Crystal record: VW3S2Se6 (Pm)

This crystal was derived from TaW3S2Se6 (Pm; itself made from WSe2 by substitution) by replacing Ta by V.

GPAW relaxed the cell in PBE+D3(BJ), with GPAW's PBE PAW data sets, plane waves to 500 eV, Gaussian smearing of 0.1 eV, D3(BJ) dispersion.

Computing times, on virtual CPUs of a shared server
Method | k-points | One run
PBE+D3(BJ) (GPAW) | 5×9×2 | 2.1 min on 6 CPUs
r2SCAN+rVV10 (VASP) | 5×9×2 | not given
One run is the wall time to compute the 12-atom cell from scratch, at fixed geometry with those k-points, plus any analysis of its bands, orbitals and charges, which differs between methods.

The density of states is a broadened average over interpolated bands, and can be 20% or more from the value at the Fermi level itself. The orbitals' densities at the program's own Fermi level add up to more than the PBE+D3(BJ) density of states. Two such values in three are over 10% too low, and some by half. The formation energy's elemental references include the S8 molecule.

The crystal is monoclinic (Pm). Its primitive cell in fractional coordinates:
a, b, c = 5.63, 3.245, 12.443 Å; α, β, γ = 90°, 90.02°, 90°
S 0.8331 0.5 0.1199
S 0.3326 0 0.12
Se 0.6609 0 0.6194
Se 0.8332 0.5 0.38
Se 0.6609 0 0.8856
Se 0.1732 0.5 0.621
Se 0.3328 0 0.3799
Se 0.1737 0.5 0.8837
V 0.332 0 0.7525
W 0.6661 0 0.2426
W 0.8352 0.5 0.7526
W 0.1662 0.5 0.2426

Formation energy (eV/atom): PBE+D3(BJ) gives −0.678
Volume per atom (Å³): PBE+D3(BJ) gives 18.94
Density of states within 0.4 eV of E_F (states/eV per atom): PBE+D3(BJ) gives 0.27

It has no band gap in PBE+D3(BJ), and the states at the Fermi level are mainly V d and W d. The tight-binding model GFN1-xTB disagrees on the volume per atom, giving 17.48 Å³.